Orthorhombic YCoO3 from first principles

The starting structure is Materials Project mp-22668.

VASP relaxed the atoms and the lattice in PBE+U, with PBE PAW potentials (O, Co, Y_sv), a 520 eV cutoff, Gaussian smearing of 0.05 eV, U = 3.32 eV on Co d and 4×3×5 k-points along the computed cell's own vectors. r2SCAN was run once at that geometry, with no U, from the same starting spins. The spins are collinear and spin–orbit coupling is left out, so no moment has an orbital part. An atom's moment is the part within a sphere round it, so the atoms' moments needn't add up to the cell's.

Computing times, on virtual CPUs of a shared server
Method | k-points | Work | Runs | Total CPU time
PBE+U (VASP) | 4×3×5 | 1 cell of 20 atoms, relaxed | 16 | 16 h
r2SCAN (VASP) | 4×3×5 | 1 cell of 20 atoms, fixed geometry | 1 | 26 min
A total includes any relaxation, mostly from another method's geometry, and further runs for band edges, spin states, other properties or references, whose cells and meshes can differ.

The PBE+U formation energy is against the pure elements, each relaxed by the same method but with no U on Co. It includes the fitted corrections of Wang et al. (2021) that the Materials Project uses: −0.687 eV for each O and −1.638 eV for each Co. In a test on known compounds, such values lay typically 0.05 eV per atom from measured enthalpies, and over 0.18 in one case of ten. It doesn't show whether the crystal is stable against other compounds.

The crystal is orthorhombic (Pnma). Its 20-atom cell in JSON:
{"lattice_angstrom": [[5.4648, 0.0, 0.0], [0.0, 7.4098, 0.0], [0.0, 0.0, 5.1699]], "species": ["O", "O", "O", "O", "O", "O", "O", "O", "O", "O", "O", "O", "Co", "Co", "Co", "Co", "Y", "Y", "Y", "Y"], "fractional": [[0.8009, 0.5504, 0.8063], [0.6991, 0.0504, 0.3063], [0.3009, 0.9496, 0.6937], [0.1991, 0.4496, 0.1937], [0.6991, 0.4496, 0.3063], [0.8009, 0.9496, 0.8063], [0.1991, 0.0504, 0.1937], [0.3009, 0.5504, 0.6937], [0.029, 0.25, 0.6001], [0.471, 0.75, 0.1001], [0.971, 0.75, 0.3999], [0.529, 0.25, 0.8999], [0.0, 0.5, 0.5], [0.0, 0.0, 0.5], [0.5, 0.5, 0.0], [0.5, 0.0, 0.0], [0.929, 0.25, 0.019], [0.429, 0.25, 0.481], [0.571, 0.75, 0.519], [0.071, 0.75, 0.981]]}

Spin moments in μB, in the same order of atoms:
PBE+U: 0.00 0.00 0.00 0.00 0.00 0.00 0.00 0.00 0.00 0.00 0.00 0.00 0.00 0.00 0.00 0.00 0.00 0.00 0.00 0.00
r2SCAN: 0.00 0.00 0.00 0.00 0.00 0.00 0.00 0.00 0.00 0.00 0.00 0.00 0.01 0.01 0.01 0.01 0.00 0.00 0.00 0.00

Property | Method and value
Net spin moment of the 20-atom cell | PBE+U gives 0.00 μB, r2SCAN gives 0.00 μB
Formation energy | PBE+U gives −2.650 eV/atom
Volume | PBE+U gives 10.47 Å³ per atom

In PBE+U the state given has no atom with a moment of 0.1 μB or more, and a gap at the computed k-points. Its spins started with sizes of 0.6 μB on Co. The crystal was first relaxed from a start with parallel spins, and two other patterns of signs were then tried at that geometry. Both ended with much the same moments as the first. An order that wasn't tried may lie lower. The same was done from high starting moments on Co, which ended 4 meV per atom higher, with up to 2.0 μB on Co. The relaxation kept the symmetry of the atoms and their starting spins. Any distortions of under 0.02 Å were then averaged out.

The measured lattice constant c is 5.1388 Å at 300 K (Mehta et al., 1997), while PBE+U gives 5.170 Å. The measured lattice constant a is 5.4191 Å at 300 K (Mehta et al., 1997), while PBE+U gives 5.465 Å. The measured lattice constant b is 7.3658 Å at 300 K (Mehta et al., 1997), while PBE+U gives 7.410 Å.